Relaxed structures: Ag7Cu3

Films of Ag7Cu3 were cut with (110) or (101) faces. Each has the bulk's composition, and bare surfaces. The in-plane lattice was held at the bulk's, and all atoms relaxed.

Ag7Cu3 (P4/mmm), relaxed in PBEsol:
{"group": "P4/mmm", "cell": {"a": 2.85, "c": 18.554}, "sites": [["Ag", "1d", 0.5, 0.5, 0.5], ["Ag", "2g", 0, 0, 0.1691], ["Ag", "2g", 0, 0, 0.3898], ["Ag", "2h", 0.5, 0.5, 0.2795], ["Cu", "1a", 0, 0, 0], ["Cu", "2h", 0.5, 0.5, 0.075]]}

The (110) surface of Ag7Cu3 (P4/mmm), 8.1 Å film, relaxed in r2SCAN:
40
Lattice="18.7364 0 0 0 4.0733 0 0 0 19.0449" pbc="T T F"
Ag 3.096 2.037 6.43
Ag 15.64 2.037 6.43
Ag 5.222 0 6.458
Ag 9.368 0 6.501
Ag 13.514 0 6.458
Ag 7.305 2.037 6.485
Ag 11.432 2.037 6.485
Cu 1.339 0 6.631
Cu 17.397 0 6.631
Cu 0 2.037 6.568
Ag 3.216 0 8.489
Ag 7.287 0 8.49
Ag 11.449 0 8.49
Ag 15.521 0 8.489
Cu 1.467 2.037 8.5
Ag 5.235 2.037 8.466
Ag 9.368 2.037 8.498
Ag 13.502 2.037 8.466
Cu 17.269 2.037 8.5
Cu 0 0 8.628
Cu 0 2.037 10.417
Cu 1.467 0 10.545
Ag 9.368 0 10.547
Cu 17.269 0 10.545
Ag 5.235 0 10.579
Ag 13.502 0 10.579
Ag 3.216 2.037 10.555
Ag 7.287 2.037 10.555
Ag 11.449 2.037 10.555
Ag 15.521 2.037 10.555
Cu 1.339 2.037 12.414
Cu 17.397 2.037 12.414
Cu 0 0 12.477
Ag 9.368 2.037 12.544
Ag 3.096 0 12.615
Ag 7.305 0 12.56
Ag 11.432 0 12.56
Ag 15.64 0 12.615
Ag 5.222 2.037 12.587
Ag 13.514 2.037 12.587

The (110) surface of Ag7Cu3 (P4/mmm), 8.1 Å film, relaxed in PBEsol:
40
Lattice="18.5538 0 0 0 4.0299 0 0 0 19.0449" pbc="T T F"
Ag 5.192 0 6.489
Ag 9.277 0 6.527
Ag 13.362 0 6.489
Ag 3.104 2.015 6.466
Ag 7.243 2.015 6.513
Ag 11.311 2.015 6.513
Ag 15.45 2.015 6.466
Cu 1.354 0 6.647
Cu 17.2 0 6.647
Cu 0 2.015 6.593
Ag 3.211 0 8.5
Ag 7.229 0 8.5
Ag 11.325 0 8.5
Ag 15.343 0 8.5
Cu 1.475 2.015 8.512
Ag 5.205 2.015 8.479
Ag 9.277 2.015 8.507
Ag 13.348 2.015 8.479
Cu 17.079 2.015 8.512
Cu 0 0 8.626
Cu 0 2.015 10.419
Cu 1.475 0 10.533
Ag 9.277 0 10.538
Cu 17.079 0 10.533
Ag 3.211 2.015 10.545
Ag 7.229 2.015 10.545
Ag 11.325 2.015 10.545
Ag 15.343 2.015 10.545
Ag 5.205 0 10.566
Ag 13.348 0 10.566
Cu 1.354 2.015 12.398
Cu 17.2 2.015 12.398
Cu 0 0 12.452
Ag 7.243 0 12.532
Ag 11.311 0 12.532
Ag 9.277 2.015 12.518
Ag 3.104 0 12.579
Ag 15.45 0 12.579
Ag 5.192 2.015 12.556
Ag 13.362 2.015 12.556

The (101) surface of Ag7Cu3 (P4/mmm), 8.4 Å film, relaxed in r2SCAN:
30
Lattice="18.9565 0 0 0 2.8802 0 0 0 21.0273" pbc="T T F"
Ag 11.394 0 6.704
Cu 0.924 1.44 6.775
Ag 5.049 1.44 7.045
Ag 15.5 0 7.293
Ag 9.126 1.44 7.64
Cu 18.209 0 7.76
Ag 2.753 0 7.963
Ag 13.236 1.44 8.311
Ag 6.896 0 8.665
Cu 16.765 1.44 9.079
Cu 0.692 1.44 9.226
Ag 10.901 0 9.473
Ag 4.588 1.44 9.8
Ag 14.87 0 10.228
Cu 18.083 0 10.514
Ag 8.605 1.44 10.514
Ag 2.34 0 10.799
Ag 12.621 1.44 11.227
Ag 6.308 0 11.554
Cu 16.517 1.44 11.801
Cu 0.444 1.44 11.948
Ag 10.313 0 12.362
Ag 3.973 1.44 12.717
Ag 14.456 0 13.065
Cu 17.957 0 13.267
Ag 8.083 1.44 13.388
Ag 1.709 0 13.735
Ag 12.16 1.44 13.982
Ag 5.815 0 14.323
Cu 16.285 1.44 14.252

The (101) surface of Ag7Cu3 (P4/mmm), 8.4 Å film, relaxed in PBEsol:
30
Lattice="18.7714 0 0 0 2.8495 0 0 0 21.0273" pbc="T T F"
Ag 11.273 0 6.735
Cu 0.945 1.425 6.806
Ag 5.017 1.425 7.079
Ag 15.323 0 7.318
Ag 9.035 1.425 7.672
Cu 18.026 0 7.778
Ag 2.755 0 8.003
Ag 13.083 1.425 8.33
Ag 6.832 0 8.692
Cu 16.576 1.425 9.095
Cu 0.715 1.425 9.244
Ag 10.784 0 9.477
Ag 4.565 1.425 9.809
Ag 14.689 0 10.219
Cu 17.906 0 10.514
Ag 8.52 1.425 10.514
Ag 2.352 0 10.808
Ag 12.476 1.425 11.219
Ag 6.257 0 11.55
Cu 16.326 1.425 11.783
Cu 0.465 1.425 11.932
Ag 10.209 0 12.335
Ag 3.958 1.425 12.697
Ag 14.286 0 13.024
Cu 17.787 0 13.249
Ag 8.006 1.425 13.355
Ag 1.718 0 13.709
Ag 12.024 1.425 13.948
Cu 16.096 1.425 14.221
Ag 5.768 0 14.292
